Crystal record: Al6N5Sb (R3)

This crystal was derived from Al6N5As (R3; itself made from AlN by substitution) by replacing As by Sb.

Method
The geometry is from HSE06 (VASP, 520 eV cutoff) under symmetry constraints. Values from r2SCAN (VASP) follow a separate relaxation.

Computing times, on virtual CPUs of a shared Intel Xeon server
Method | k-points | One run
HSE06 (VASP) | 2×2×2 | not given
r2SCAN (VASP) | 6×6×6 | not given
rSCAN (GPAW) | 6×6×6 | 29 min on 2 CPUs
r2SCAN0 (VASP) | 3×3×3 | not given
One run is the wall time to compute the 12-atom cell from scratch, at fixed geometry with those k-points, plus any analysis of its bands, orbitals and charges, which differs between methods. Semilocal runs correct the energies, forces and stresses of HSE06 (VASP) and r2SCAN0 (VASP) for a coarse k-mesh, and a single run's time leaves them out.

Spin-orbit coupling is left out of the properties listed below, though the crystal holds Sb. The HSE06 k-mesh is coarse, which can put its gap about 0.1 eV off.

Structure
data_Al6N5Sb
_symmetry_space_group_name_H-M 'R3'
_symmetry_Int_Tables_number 146
_cell_length_a 5.724
_cell_length_b 5.724
_cell_length_c 15.928
_cell_angle_alpha 90
_cell_angle_beta 90
_cell_angle_gamma 120
loop_
_atom_site_label
_atom_site_fract_x
_atom_site_fract_y
_atom_site_fract_z
N1 0.3226 0.3036 0.2073
N2 0 0 0.0373
N3 0 0 0.3823
Al1 0 0 0.8488
Al2 0.3249 0.2433 0.3276
Al3 0 0 0.161
Al4 0 0 0.5098
Sb1 0 0 0.6961

Properties
Band gap (eV): HSE06 gives 2.24, r2SCAN gives 1.79
Formation energy (eV/atom): HSE06 gives −0.913, r2SCAN gives −1.008
Volume per atom (Å³): HSE06 gives 12.56, r2SCAN gives 12.62
Bulk modulus (GPa): HSE06 gives 152, r2SCAN gives 150

In HSE06 the valence edge is mainly Sb p and N p; the conduction edge is mainly N s and Al s. r2SCAN0 typically makes a semiconductor's gap 0.7 eV too wide. The hybrid r2SCAN0 in the program VASP disagrees on the band gap, giving 3.29 eV. vdW-DF2 typically makes a semiconductor's gap 1.0 eV too narrow. VdW-DF2 in the program VASP disagrees on the band gap, giving 1.13 eV. RPA@r2SCAN in the program VASP has no result, as it didn't converge within the allowed steps.

Stability
At 0 K, PBEsol in the program VASP finds no imaginary vibration at the zone centre.